Relaxed structures: In6AlP3Sb4

Hydrostatic pressure was applied to In6AlP3Sb4. The atoms and the lattice relaxed at each pressure.

In6AlP3Sb4 (started in R3m), at 0.5 GPa, relaxed in PBEsol:
{"group": "Cm", "cell": {"a": 7.559, "b": 4.363, "c": 25.135, "beta": 95.76}, "sites": [["Al", "2a", 0.0724, 0.5, 0.7168], ["In", "2a", 0.138, 0, 0.4141], ["In", "2a", 0.2178, 0.5, 0.1531], ["In", "2a", 0.2889, 0, 0.8666], ["In", "2a", 0.3567, 0.5, 0.5703], ["In", "2a", 0.4278, 0, 0.2834], ["In", "2a", 0.499, 0.5, 0.997], ["P", "2a", 0.2514, 0.5, 0.2543], ["P", "2a", 0.3226, 0, 0.9678], ["P", "2a", 0.4618, 0, 0.3855], ["Sb", "2a", 0.0364, 0, 0.1092], ["Sb", "2a", 0.1075, 0.5, 0.8226], ["Sb", "2a", 0.1755, 0, 0.5267], ["Sb", "2a", 0.3942, 0.5, 0.6824]]}

In6AlP3Sb4 (started in R3m), at 1 GPa, relaxed in PBEsol:
{"group": "Cm", "cell": {"a": 7.536, "b": 4.35, "c": 25.063, "beta": 95.75}, "sites": [["Al", "2a", 0.0724, 0.5, 0.7168], ["In", "2a", 0.138, 0, 0.414], ["In", "2a", 0.2178, 0.5, 0.1532], ["In", "2a", 0.2889, 0, 0.8666], ["In", "2a", 0.3568, 0.5, 0.5704], ["In", "2a", 0.4278, 0, 0.2834], ["In", "2a", 0.499, 0.5, 0.997], ["P", "2a", 0.2514, 0.5, 0.2544], ["P", "2a", 0.3226, 0, 0.9679], ["P", "2a", 0.4618, 0, 0.3856], ["Sb", "2a", 0.0364, 0, 0.1092], ["Sb", "2a", 0.1075, 0.5, 0.8225], ["Sb", "2a", 0.1755, 0, 0.5266], ["Sb", "2a", 0.3943, 0.5, 0.6824]]}

In6AlP3Sb4 (started in R3m), at 1.5 GPa, relaxed in PBEsol:
{"group": "Cm", "cell": {"a": 7.514, "b": 4.337, "c": 24.993, "beta": 95.75}, "sites": [["Al", "2a", 0.0724, 0.5, 0.7168], ["In", "2a", 0.138, 0, 0.414], ["In", "2a", 0.2178, 0.5, 0.1532], ["In", "2a", 0.2889, 0, 0.8667], ["In", "2a", 0.3568, 0.5, 0.5704], ["In", "2a", 0.4278, 0, 0.2834], ["In", "2a", 0.499, 0.5, 0.997], ["P", "2a", 0.2514, 0.5, 0.2545], ["P", "2a", 0.3226, 0, 0.968], ["P", "2a", 0.4618, 0, 0.3856], ["Sb", "2a", 0.0364, 0, 0.1091], ["Sb", "2a", 0.1074, 0.5, 0.8225], ["Sb", "2a", 0.1754, 0, 0.5265], ["Sb", "2a", 0.3942, 0.5, 0.6824]]}
